Relaxed structures: NbAlN2

In NbAlN2, every Al atom was replaced by V or Ga. Each began in the structure of NbAlN2, and the atoms and the lattice relaxed within its symmetry.

NbAlN2 (P3m1), relaxed in PBEsol (our DFT code):
{"group": "P3m1", "cell": {"a": 3.139, "c": 5.562}, "sites": [["Al", "1a", 0, 0, 0.5002], ["N", "1a", 0, 0, 0.8467], ["N", "1c", "2/3", "1/3", 0.4028], ["Nb", "1c", "2/3", "1/3", 0.0203]]}

NbAlN2 (P3m1), relaxed in rVV10 (Quantum ESPRESSO):
{"group": "P3m1", "cell": {"a": 3.18, "c": 5.657}, "sites": [["Al", "1a", 0, 0, 0.501], ["N", "1a", 0, 0, 0.8446], ["N", "1c", "2/3", "1/3", 0.4041], ["Nb", "1c", "2/3", "1/3", 0.0203]]}

NbAlN2 (P3m1), relaxed in MS-PBEl (VASP):
{"group": "P3m1", "cell": {"a": 3.155, "c": 5.586}, "sites": [["Al", "1a", 0, 0, 0.4991], ["N", "1a", 0, 0, 0.8457], ["N", "1c", "2/3", "1/3", 0.4051], ["Nb", "1c", "2/3", "1/3", 0.0201]]}

NbAlN2 (P3m1), relaxed in HSE06 (our DFT code):
{"group": "P3m1", "cell": {"a": 3.137, "c": 5.568}, "sites": [["Al", "1a", 0, 0, 0.502], ["N", "1a", 0, 0, 0.8462], ["N", "1c", "2/3", "1/3", 0.4017], ["Nb", "1c", "2/3", "1/3", 0.0201]]}

NbAlN2 (P3m1), relaxed in HISS+SOC (our DFT code):
{"group": "P3m1", "cell": {"a": 3.117, "c": 5.578}, "sites": [["Al", "1a", 0, 0, 0.5051], ["N", "1a", 0, 0, 0.8427], ["N", "1c", "2/3", "1/3", 0.3986], ["Nb", "1c", "2/3", "1/3", 0.0236]]}

NbVN2 (P3m1), relaxed in rVV10 (Quantum ESPRESSO):
{"group": "P3m1", "cell": {"a": 3.127, "c": 5.776}, "sites": [["N", "1a", 0, 0, 0.8342], ["N", "1c", "2/3", "1/3", 0.3867], ["Nb", "1c", "2/3", "1/3", 0.0342], ["V", "1a", 0, 0, 0.5149]]}

NbVN2 (P3m1), relaxed in r2SCAN (our DFT code):
{"group": "P3m1", "cell": {"a": 3.091, "c": 5.71}, "sites": [["N", "1a", 0, 0, 0.8332], ["N", "1c", "2/3", "1/3", 0.388], ["Nb", "1c", "2/3", "1/3", 0.0345], ["V", "1a", 0, 0, 0.5142]]}

NbVN2 (P3m1), relaxed in MS-PBEl (VASP):
{"group": "P3m1", "cell": {"a": 3.091, "c": 5.752}, "sites": [["N", "1a", 0, 0, 0.836], ["N", "1c", "2/3", "1/3", 0.3844], ["Nb", "1c", "2/3", "1/3", 0.0349], ["V", "1a", 0, 0, 0.5146]]}

NbVN2 (P3m1), relaxed in HSE06 (our DFT code):
{"group": "P3m1", "cell": {"a": 3.056, "c": 5.717}, "sites": [["N", "1a", 0, 0, 0.8293], ["N", "1c", "2/3", "1/3", 0.3884], ["Nb", "1c", "2/3", "1/3", 0.0365], ["V", "1a", 0, 0, 0.5159]]}

NbVN2 (P3m1), relaxed in HISS+SOC (our DFT code):
{"group": "P3m1", "cell": {"a": 3.053, "c": 5.677}, "sites": [["N", "1a", 0, 0, 0.8272], ["N", "1c", "2/3", "1/3", 0.392], ["Nb", "1c", "2/3", "1/3", 0.0373], ["V", "1a", 0, 0, 0.5134]]}

NbGaN2 (P3m1), relaxed in rVV10 (Quantum ESPRESSO):
{"group": "P3m1", "cell": {"a": 3.232, "c": 5.767}, "sites": [["Ga", "1a", 0, 0, 0.5033], ["N", "1a", 0, 0, 0.8559], ["N", "1c", "2/3", "1/3", 0.3908], ["Nb", "1c", "2/3", "1/3", 0.02]]}

NbGaN2 (P3m1), relaxed in r2SCAN (our DFT code):
{"group": "P3m1", "cell": {"a": 3.186, "c": 5.681}, "sites": [["Ga", "1a", 0, 0, 0.5036], ["N", "1a", 0, 0, 0.8526], ["N", "1c", "2/3", "1/3", 0.3935], ["Nb", "1c", "2/3", "1/3", 0.0203]]}

NbGaN2 (P3m1), relaxed in MS-PBEl (VASP):
{"group": "P3m1", "cell": {"a": 3.193, "c": 5.685}, "sites": [["Ga", "1a", 0, 0, 0.5019], ["N", "1a", 0, 0, 0.854], ["N", "1c", "2/3", "1/3", 0.3933], ["Nb", "1c", "2/3", "1/3", 0.0208]]}

NbGaN2 (P3m1), relaxed in HSE06 (our DFT code):
{"group": "P3m1", "cell": {"a": 3.177, "c": 5.664}, "sites": [["Ga", "1a", 0, 0, 0.5029], ["N", "1a", 0, 0, 0.8544], ["N", "1c", "2/3", "1/3", 0.3925], ["Nb", "1c", "2/3", "1/3", 0.0202]]}

NbGaN2 (P3m1), relaxed in HISS+SOC (our DFT code):
{"group": "P3m1", "cell": {"a": 3.16, "c": 5.645}, "sites": [["Ga", "1a", 0, 0, 0.5038], ["N", "1a", 0, 0, 0.8514], ["N", "1c", "2/3", "1/3", 0.3932], ["Nb", "1c", "2/3", "1/3", 0.0216]]}

NbVN2 (P3m1), held on the lattice of NbAlN2, relaxed in PBEsol (our DFT code):
{"group": "P3m1", "cell": {"a": 3.139, "c": 5.562}, "sites": [["N", "1a", 0, 0, 0.8392], ["N", "1c", "2/3", "1/3", 0.3894], ["Nb", "1c", "2/3", "1/3", 0.0312], ["V", "1a", 0, 0, 0.5102]]}

NbVN2 (P3m1), held on the lattice of NbAlN2, relaxed in rVV10 (Quantum ESPRESSO):
{"group": "P3m1", "cell": {"a": 3.18, "c": 5.657}, "sites": [["N", "1a", 0, 0, 0.8372], ["N", "1c", "2/3", "1/3", 0.3903], ["Nb", "1c", "2/3", "1/3", 0.0323], ["V", "1a", 0, 0, 0.5102]]}

NbVN2 (P3m1), held on the lattice of NbAlN2, relaxed in r2SCAN (our DFT code):
{"group": "P3m1", "cell": {"a": 3.146, "c": 5.588}, "sites": [["N", "1a", 0, 0, 0.8363], ["N", "1c", "2/3", "1/3", 0.3921], ["Nb", "1c", "2/3", "1/3", 0.0325], ["V", "1a", 0, 0, 0.5091]]}

NbVN2 (P3m1), held on the lattice of NbAlN2, relaxed in MS-PBEl (VASP):
{"group": "P3m1", "cell": {"a": 3.155, "c": 5.584}, "sites": [["N", "1a", 0, 0, 0.8391], ["N", "1c", "2/3", "1/3", 0.3912], ["Nb", "1c", "2/3", "1/3", 0.0333], ["V", "1a", 0, 0, 0.5064]]}

NbVN2 (P3m1), held on the lattice of NbAlN2, relaxed in HSE06 (our DFT code):
{"group": "P3m1", "cell": {"a": 3.137, "c": 5.568}, "sites": [["N", "1a", 0, 0, 0.8331], ["N", "1c", "2/3", "1/3", 0.3943], ["Nb", "1c", "2/3", "1/3", 0.0339], ["V", "1a", 0, 0, 0.5088]]}

NbVN2 (P3m1), held on the lattice of NbAlN2, relaxed in HISS+SOC (our DFT code):
{"group": "P3m1", "cell": {"a": 3.117, "c": 5.578}, "sites": [["N", "1a", 0, 0, 0.8291], ["N", "1c", "2/3", "1/3", 0.3981], ["Nb", "1c", "2/3", "1/3", 0.0363], ["V", "1a", 0, 0, 0.5064]]}
